Relaxed structures: InF3

Biaxial strain was applied to InF3 in the (0001) plane. Positive strain is tensile. The atoms and the rest of the lattice relaxed, so that the only stress is the imposed one.

InF3 (R-3c), relaxed in LDA (Quantum ESPRESSO):
{"group": "R-3c", "cell": {"a": 5.069, "c": 14.548}, "sites": [["F", "18e", 0, 0.3468, 0.75], ["In", "6b", 0, 0, 0]]}

InF3 (R-3c), relaxed in optB88-vdW (CP2K):
{"group": "R-3c", "cell": {"a": 5.198, "c": 14.923}, "sites": [["F", "18e", 0, 0.3428, 0.75], ["In", "6b", 0, 0, 0]]}

InF3 (R-3c), -1.5% biaxial strain in the (0001) plane, relaxed in PBEsol (VASP) (doubtful):
{"group": "R-3c", "cell": {"a": 5.265, "c": 14.707}, "sites": [["F", "18e", 0, 0.3616, 0.25], ["In", "6b", 0, 0, 0]]}

InF3 (R-3c), -1.5% biaxial strain in the (0001) plane, relaxed in optB88-vdW (CP2K):
{"group": "R-3c", "cell": {"a": 5.075, "c": 15.225}, "sites": [["F", "18e", 0, 0.3346, 0.25], ["In", "6b", 0, 0, 0]]}

InF3 (R-3c), -0.75% biaxial strain in the (0001) plane, relaxed in PBEsol (VASP) (doubtful):
{"group": "R-3c", "cell": {"a": 5.305, "c": 14.635}, "sites": [["F", "18e", 0, 0.3654, 0.75], ["In", "6b", 0, 0, 0]]}

InF3 (R-3c), -0.75% biaxial strain in the (0001) plane, relaxed in optB88-vdW (CP2K):
{"group": "R-3c", "cell": {"a": 5.114, "c": 15.096}, "sites": [["F", "18e", 0, 0.3358, 0.25], ["In", "6b", 0, 0, 0]]}

InF3 (R-3c), +0.75% biaxial strain in the (0001) plane, relaxed in PBEsol (VASP) (doubtful):
{"group": "R-3c", "cell": {"a": 5.385, "c": 14.494}, "sites": [["F", "18e", 0, 0.3732, 0.75], ["In", "6b", 0, 0, 0]]}

InF3 (R-3c), +0.75% biaxial strain in the (0001) plane, relaxed in optB88-vdW (CP2K):
{"group": "R-3c", "cell": {"a": 5.191, "c": 14.659}, "sites": [["F", "18e", 0, 0.3323, 0.25], ["In", "6b", 0, 0, 0]]}

InF3 (R-3c), +1.5% biaxial strain in the (0001) plane, relaxed in PBEsol (VASP) (doubtful):
{"group": "R-3c", "cell": {"a": 5.425, "c": 14.423}, "sites": [["F", "18e", 0, 0.3772, 0.25], ["In", "6b", 0, 0, 0]]}

InF3 (R-3c), +1.5% biaxial strain in the (0001) plane, relaxed in LDA (Quantum ESPRESSO):
{"group": "R-3c", "cell": {"a": 5.145, "c": 14.39}, "sites": [["F", "18e", 0, 0.3532, 0.25], ["In", "6b", 0, 0, 0]]}

InF3 (R-3c), +1.5% biaxial strain in the (0001) plane, relaxed in optB88-vdW (CP2K):
{"group": "R-3c", "cell": {"a": 5.23, "c": 14.837}, "sites": [["F", "18e", 0, 0.3447, 0.75], ["In", "6b", 0, 0, 0]]}

InF3 (R-3c), +1.5% biaxial strain in the (0001) plane, other dimensions held, relaxed in PBEsol (VASP) (doubtful):
{"group": "R-3c", "cell": {"a": 5.425, "c": 14.564}, "sites": [["F", "18e", 0, 0.3803, 0.25], ["In", "6b", 0, 0, 0]]}

InF3 (R-3c), +1.5% biaxial strain in the (0001) plane, other dimensions held, relaxed in optB88-vdW (CP2K):
{"group": "R-3c", "cell": {"a": 5.23, "c": 14.974}, "sites": [["F", "18e", 0, 0.3464, 0.75], ["In", "6b", 0, 0, 0]]}
